Crystal record: Na2CoV3O10 (Pm)

The starting structure is that of LiV2O5 (Pm), with the V on one of its sites replaced by Co, and Li replaced by Na.

Method
VASP relaxed the atoms and the lattice in PBE+U, with PBE PAW potentials (O, Na_pv, V_pv, Co), a 520 eV cutoff, Gaussian smearing of 0.05 eV, U = 3.25 eV on V d, U = 3.32 eV on Co d and 5×6×2 k-points along the computed cell's own vectors. r2SCAN was run once at that geometry, with no U, from the same starting spins. The spins are collinear and spin–orbit coupling is left out, so no moment has an orbital part. An atom's moment is the part within a sphere round it, so the atoms' moments needn't add up to the cell's. In a test, such moments on V to Ni lay typically 0.2 to 0.4 μB from measured ordered moments.

Computing times, on virtual CPUs of a shared Intel Xeon server
Method | k-points | Work | Runs | Total CPU time
PBE+U (VASP) | 5×6×2 | 1 cell of 16 atoms, relaxed | 6 | 62 min
r2SCAN (VASP) | 5×6×2 | 1 cell of 16 atoms, fixed geometry | 1 | 32 min
A total includes any relaxation, mostly from another method's geometry, and further runs for band edges, spin states, other properties or references, whose cells and meshes can differ.

The atoms moved far, or the cell changed much in shape, as it relaxed. So its bonds may not be those of the starting structure. The PBE+U formation energy is against the pure elements, each relaxed by the same method but with no U on V or Co. It includes the fitted corrections of Wang et al. (2021) that the Materials Project uses: −0.687 eV for each O, −1.700 eV for each V and −1.638 eV for each Co. In a test on known compounds, such values lay typically 0.05 eV per atom from measured enthalpies, and over 0.18 in one case of ten. It doesn't show whether the crystal is stable against other compounds.

Results
Property | Method and value
Net spin moment of the 16-atom cell | PBE+U gives 4.00 μB, r2SCAN gives 4.00 μB
Formation energy | PBE+U gives −2.141 eV/atom
Volume | PBE+U gives 13.59 Å³ per atom

In PBE+U the state given has parallel spins, and a gap at the computed k-points. Its spins started with sizes of 3 μB on V and 0.6 μB on Co. The crystal was relaxed from a start with parallel spins. No other order was tried, so the true one is left open. The relaxation kept the symmetry of the atoms and their starting spins. Any distortions of under 0.02 Å were then averaged out.

Structure
The crystal is monoclinic (Pm). Its 16-atom cell in POSCAR format:
Na2CoV3O10
1.0
5.2124 0 -0.0093
0 3.5877 0
-0.0368 0 11.6235
O Na V Co
10 2 3 1
Direct
0.6019 0 0.1161
0.4018 0.5 0.6175
0.4003 0.5 0.8679
0.5762 0 0.3737
0.9954 0 0.9224
0.0531 0.5 0.4328
0.0076 0.5 0.058
0.9776 0 0.5864
0.9498 0.5 0.7495
0.0455 0 0.2355
0.6191 0 0.7353
0.3824 0.5 0.2744
0.0928 0.5 0.5889
0.0891 0.5 0.8886
0.9136 0 0.0994
0.8938 0 0.3962

Spin moments in μB, in the same order of atoms:
PBE+U: 0.00 0.00 0.00 0.59 0.00 0.09 0.00 0.05 0.00 0.05 0.00 0.00 0.08 0.01 0.03 2.89
r2SCAN: 0.01 −0.01 0.00 0.65 0.00 0.10 0.00 0.06 0.00 0.07 0.00 0.00 0.09 0.01 0.00 2.81